Relaxed structures: RbLi2SbBr6

In RbLi2SbBr6, every Sb atom was replaced by P or As. Each began in the structure of RbLi2SbBr6, and the atoms and the lattice relaxed within its symmetry.

RbLi2SbBr6 (R-3), relaxed in SCAN+rVV10 (VASP):
{"group": "R-3", "cell": {"a": 6.862, "c": 24.41}, "sites": [["Br", "18f", 0.0052, 0.6772, 0.7698], ["Li", "6c", 0, 0, 0.1683], ["Rb", "3a", 0, 0, 0], ["Sb", "3b", 0, 0, 0.5]]}

RbLi2SbBr6 (R-3), relaxed in optB88-vdW (SIESTA):
{"group": "R-3", "cell": {"a": 6.854, "c": 24.102}, "sites": [["Br", "18f", 0.0052, 0.3225, 0.7673], ["Li", "6c", 0, 0, 0.1665], ["Rb", "3a", 0, 0, 0], ["Sb", "3b", 0, 0, 0.5]]}

RbLi2PBr6 (R-3), relaxed in PBEsol (our DFT code):
{"group": "R-3", "cell": {"a": 6.6, "c": 24.271}, "sites": [["Br", "18f", 0.003, 0.6837, 0.4393], ["Li", "6c", 0, 0, 0.1681], ["P", "3b", 0, 0, 0.5], ["Rb", "3a", 0, 0, 0]]}

RbLi2PBr6 (R-3), relaxed in LDA (GPAW):
{"group": "R-3", "cell": {"a": 6.485, "c": 23.638}, "sites": [["Br", "18f", 0.0056, 0.6819, 0.4379], ["Li", "6c", 0, 0, 0.1673], ["P", "3b", 0, 0, 0.5], ["Rb", "3a", 0, 0, 0]]}

RbLi2PBr6 (R-3), relaxed in SCAN+rVV10 (VASP):
{"group": "R-3", "cell": {"a": 6.63, "c": 24.111}, "sites": [["Br", "18f", 0.004, 0.3206, 0.4384], ["Li", "6c", 0, 0, 0.1693], ["P", "3b", 0, 0, 0.5], ["Rb", "3a", 0, 0, 0]]}

RbLi2PBr6 (R-3), relaxed in optB88-vdW (SIESTA):
{"group": "R-3", "cell": {"a": 6.63, "c": 23.619}, "sites": [["Br", "18f", 0.006, 0.3519, 0.1023], ["Li", "6c", 0, 0, 0.1666], ["P", "3b", 0, 0, 0.5], ["Rb", "3a", 0, 0, 0]]}

RbLi2AsBr6 (R-3), relaxed in PBEsol (our DFT code):
{"group": "R-3", "cell": {"a": 6.678, "c": 24.451}, "sites": [["As", "3b", 0, 0, 0.5], ["Br", "18f", 0.0026, 0.6755, 0.4386], ["Li", "6c", 0, 0, 0.168], ["Rb", "3a", 0, 0, 0]]}

RbLi2AsBr6 (R-3), relaxed in LDA (GPAW):
{"group": "R-3", "cell": {"a": 6.556, "c": 23.816}, "sites": [["As", "3b", 0, 0, 0.5], ["Br", "18f", 0.002, 0.3405, 0.1039], ["Li", "6c", 0, 0, 0.1672], ["Rb", "3a", 0, 0, 0]]}

RbLi2AsBr6 (R-3), relaxed in SCAN+rVV10 (VASP):
{"group": "R-3", "cell": {"a": 6.693, "c": 24.306}, "sites": [["As", "3b", 0, 0, 0.5], ["Br", "18f", 0.0042, 0.6764, 0.4378], ["Li", "6c", 0, 0, 0.1687], ["Rb", "3a", 0, 0, 0]]}

RbLi2AsBr6 (R-3), relaxed in optB88-vdW (SIESTA):
{"group": "R-3", "cell": {"a": 6.702, "c": 23.823}, "sites": [["As", "3b", 0, 0, 0.5], ["Br", "18f", 0.0016, 0.656, 0.8983], ["Li", "6c", 0, 0, 0.1662], ["Rb", "3a", 0, 0, 0]]}

RbLi2AsBr6 (R-3), held on the lattice of RbLi2SbBr6, relaxed in r2SCAN (our DFT code):
{"group": "R-3", "cell": {"a": 6.941, "c": 24.881}, "sites": [["As", "3b", 0, 0, 0.5], ["Br", "18f", 0.0012, 0.6802, 0.56], ["Li", "6c", 0, 0, 0.1706], ["Rb", "3a", 0, 0, 0]]}

RbLi2AsBr6 (R-3), held on the lattice of RbLi2SbBr6, relaxed in PBEsol (our DFT code):
{"group": "R-3", "cell": {"a": 6.845, "c": 24.704}, "sites": [["As", "3b", 0, 0, 0.5], ["Br", "18f", 0.002, 0.3234, 0.5599], ["Li", "6c", 0, 0, 0.1694], ["Rb", "3a", 0, 0, 0]]}

RbLi2AsBr6 (R-3), held on the lattice of RbLi2SbBr6, relaxed in LDA (GPAW):
{"group": "R-3", "cell": {"a": 6.713, "c": 24.064}, "sites": [["As", "3b", 0, 0, 0.5], ["Br", "18f", 0.0002, 0.6743, 0.5612], ["Li", "6c", 0, 0, 0.1689], ["Rb", "3a", 0, 0, 0]]}

RbLi2AsBr6 (R-3), held on the lattice of RbLi2SbBr6, relaxed in SCAN+rVV10 (VASP):
{"group": "R-3", "cell": {"a": 6.862, "c": 24.435}, "sites": [["As", "3b", 0, 0, 0.5], ["Br", "18f", 0.0018, 0.3233, 0.439], ["Li", "6c", 0, 0, 0.1711], ["Rb", "3a", 0, 0, 0]]}

RbLi2AsBr6 (R-3), held on the lattice of RbLi2SbBr6, relaxed in optB88-vdW (SIESTA):
{"group": "R-3", "cell": {"a": 6.854, "c": 24.107}, "sites": [["As", "3b", 0, 0, 0.5], ["Br", "18f", 0.0036, 0.6595, 0.1031], ["Li", "6c", 0, 0, 0.1686], ["Rb", "3a", 0, 0, 0]]}
